Relaxed structures: MgHfPd2

In MgHfPd2, a fraction x of the Pd atoms was replaced by Ni. Every composition used one cell of 12 atoms with 6 of these sites, and the atoms and the lattice relaxed.

MgHfPd2 (Cmmm), relaxed in r2SCAN (our DFT code):
{"group": "Cmmm", "cell": {"a": 4.617, "b": 4.622, "c": 6.526}, "sites": [["Hf", "2d", 0, 0, 0.5], ["Mg", "2a", 0, 0, 0], ["Pd", "4l", 0, 0.5, 0.2585]]}

MgHfPd2 (Cmmm), relaxed in SOGGA (VASP):
{"group": "Cmmm", "cell": {"a": 4.578, "b": 4.583, "c": 6.463}, "sites": [["Hf", "2d", 0, 0, 0.5], ["Mg", "2a", 0, 0, 0], ["Pd", "4l", 0, 0.5, 0.2598]]}

MgHfPd2 (Cmmm), relaxed in r2SCAN+rVV10 (our DFT code):
{"group": "Cmmm", "cell": {"a": 4.601, "b": 4.605, "c": 6.49}, "sites": [["Hf", "2d", 0, 0, 0.5], ["Mg", "2a", 0, 0, 0], ["Pd", "4l", 0, 0.5, 0.2573]]}

MgHfPd2 (Cmmm), relaxed in HISS (our DFT code):
{"group": "Cmmm", "cell": {"a": 4.616, "b": 4.624, "c": 6.579}, "sites": [["Hf", "2d", 0, 0, 0.5], ["Mg", "2a", 0, 0, 0], ["Pd", "4l", 0, 0.5, 0.2597]]}

Mg3Hf3NiPd5 (Cmm2), relaxed in PBEsol (our DFT code):
{"group": "Cmm2", "cell": {"a": 4.562, "b": 13.704, "c": 6.446}, "sites": [["Hf", "2a", 0, 0, 0.4928], ["Hf", "4e", 0, 0.3357, 0.495], ["Mg", "2a", 0, 0, 0.0039], ["Mg", "4e", 0, 0.3373, 0.0005], ["Ni", "2b", 0, 0.5, 0.2858], ["Pd", "2b", 0, 0.5, 0.7398], ["Pd", "4e", 0, 0.1673, 0.7427], ["Pd", "4e", 0, 0.169, 0.2507]]}

Mg3Hf3NiPd5 (Cmm2), relaxed in SOGGA (VASP):
{"group": "Cmm2", "cell": {"a": 4.547, "b": 13.656, "c": 6.426}, "sites": [["Hf", "2a", 0, 0, 0.4929], ["Hf", "4e", 0, 0.3356, 0.4953], ["Mg", "2a", 0, 0, 0.0039], ["Mg", "4e", 0, 0.3374, 0.0008], ["Ni", "2b", 0, 0.5, 0.2848], ["Pd", "2b", 0, 0.5, 0.7378], ["Pd", "4e", 0, 0.1675, 0.7419], ["Pd", "4e", 0, 0.169, 0.2523]]}

MgHfNiPd (Cmm2), relaxed in PBEsol (our DFT code):
{"group": "Cmm2", "cell": {"a": 4.488, "b": 13.501, "c": 6.387}, "sites": [["Hf", "2a", 0, 0, 0.4983], ["Hf", "4e", 0, 0.3332, 0.4925], ["Mg", "2a", 0, 0, 0.9971], ["Mg", "4e", 0, 0.3326, 0.0048], ["Ni", "2b", 0, 0.5, 0.7202], ["Ni", "4e", 0, 0.1656, 0.2738], ["Pd", "2b", 0, 0.5, 0.2456], ["Pd", "4e", 0, 0.1676, 0.7483]]}

MgHfNiPd (Cmm2), relaxed in SOGGA (VASP):
{"group": "Cmm2", "cell": {"a": 4.474, "b": 13.462, "c": 6.368}, "sites": [["Hf", "2a", 0, 0, 0.4986], ["Hf", "4e", 0, 0.3332, 0.4927], ["Mg", "2a", 0, 0, 0.9974], ["Mg", "4e", 0, 0.3326, 0.0048], ["Ni", "2b", 0, 0.5, 0.7212], ["Ni", "4e", 0, 0.1656, 0.2735], ["Pd", "2b", 0, 0.5, 0.2485], ["Pd", "4e", 0, 0.1675, 0.7461]]}

MgHfNiPd (Cmm2), relaxed in r2SCAN+rVV10 (our DFT code):
{"group": "Cmm2", "cell": {"a": 4.488, "b": 13.505, "c": 6.397}, "sites": [["Hf", "2a", 0, 0, 0.4983], ["Hf", "4e", 0, 0.3332, 0.4924], ["Mg", "2a", 0, 0, 0.9974], ["Mg", "4e", 0, 0.3325, 0.0048], ["Ni", "2b", 0, 0.5, 0.7219], ["Ni", "4e", 0, 0.1661, 0.2721], ["Pd", "2b", 0, 0.5, 0.243], ["Pd", "4e", 0, 0.1673, 0.7504]]}

MgHfNiPd (Cmm2), relaxed in HSE06 (our DFT code):
{"group": "Cmm2", "cell": {"a": 4.519, "b": 13.593, "c": 6.464}, "sites": [["Hf", "2a", 0, 0, 0.4977], ["Hf", "4e", 0, 0.3333, 0.4926], ["Mg", "2a", 0, 0, 0.9973], ["Mg", "4e", 0, 0.3325, 0.0048], ["Ni", "2b", 0, 0.5, 0.7172], ["Ni", "4e", 0, 0.1657, 0.2759], ["Pd", "2b", 0, 0.5, 0.2453], ["Pd", "4e", 0, 0.1675, 0.7479]]}

MgHfNiPd (Cmm2), relaxed in HISS (our DFT code):
{"group": "Cmm2", "cell": {"a": 4.51, "b": 13.574, "c": 6.469}, "sites": [["Hf", "2a", 0, 0, 0.4974], ["Hf", "4e", 0, 0.3332, 0.4924], ["Mg", "2a", 0, 0, 0.9973], ["Mg", "4e", 0, 0.3324, 0.0053], ["Ni", "2b", 0, 0.5, 0.7161], ["Ni", "4e", 0, 0.1656, 0.2767], ["Pd", "2b", 0, 0.5, 0.2456], ["Pd", "4e", 0, 0.1675, 0.7474]]}

Mg3Hf3Ni5Pd (Cmm2), relaxed in PBEsol (our DFT code):
{"group": "Cmm2", "cell": {"a": 4.437, "b": 13.325, "c": 6.251}, "sites": [["Hf", "2a", 0, 0, 0.4925], ["Hf", "4e", 0, 0.3316, 0.4957], ["Mg", "2a", 0, 0, 0.0052], ["Mg", "4e", 0, 0.3291, 0.0012], ["Ni", "2b", 0, 0.5, 0.2615], ["Ni", "4e", 0, 0.1655, 0.7247], ["Ni", "4e", 0, 0.1659, 0.2704], ["Pd", "2b", 0, 0.5, 0.7569]]}

Mg3Hf3Ni5Pd (Cmm2), relaxed in SOGGA (VASP):
{"group": "Cmm2", "cell": {"a": 4.423, "b": 13.283, "c": 6.238}, "sites": [["Hf", "2a", 0, 0, 0.4928], ["Hf", "4e", 0, 0.3316, 0.4959], ["Mg", "2a", 0, 0, 0.0052], ["Mg", "4e", 0, 0.3291, 0.0013], ["Ni", "2b", 0, 0.5, 0.2619], ["Ni", "4e", 0, 0.1653, 0.7247], ["Ni", "4e", 0, 0.1657, 0.2709], ["Pd", "2b", 0, 0.5, 0.7546]]}

MgHfNi2 (Cmmm), relaxed in r2SCAN (our DFT code):
{"group": "Cmmm", "cell": {"a": 4.421, "b": 4.425, "c": 6.218}, "sites": [["Hf", "2d", 0, 0, 0.5], ["Mg", "2a", 0, 0, 0], ["Ni", "4l", 0, 0.5, 0.266]]}

MgHfNi2 (Cmmm), relaxed in PBEsol (our DFT code):
{"group": "Cmmm", "cell": {"a": 4.404, "b": 4.411, "c": 6.187}, "sites": [["Hf", "2d", 0, 0, 0.5], ["Mg", "2a", 0, 0, 0], ["Ni", "4l", 0, 0.5, 0.2668]]}

MgHfNi2 (Cmmm), relaxed in SOGGA (VASP):
{"group": "Cmmm", "cell": {"a": 4.39, "b": 4.397, "c": 6.177}, "sites": [["Hf", "2d", 0, 0, 0.5], ["Mg", "2a", 0, 0, 0], ["Ni", "4l", 0, 0.5, 0.2674]]}

MgHfNi2 (Cmmm), relaxed in r2SCAN+rVV10 (our DFT code):
{"group": "Cmmm", "cell": {"a": 4.406, "b": 4.41, "c": 6.19}, "sites": [["Hf", "2d", 0, 0, 0.5], ["Mg", "2a", 0, 0, 0], ["Ni", "4l", 0, 0.5, 0.2649]]}

MgHfNi2 (Cmmm), relaxed in HSE06 (our DFT code):
{"group": "Cmmm", "cell": {"a": 4.429, "b": 4.433, "c": 6.274}, "sites": [["Hf", "2d", 0, 0, 0.5], ["Mg", "2a", 0, 0, 0], ["Ni", "4l", 0, 0.5, 0.2687]]}
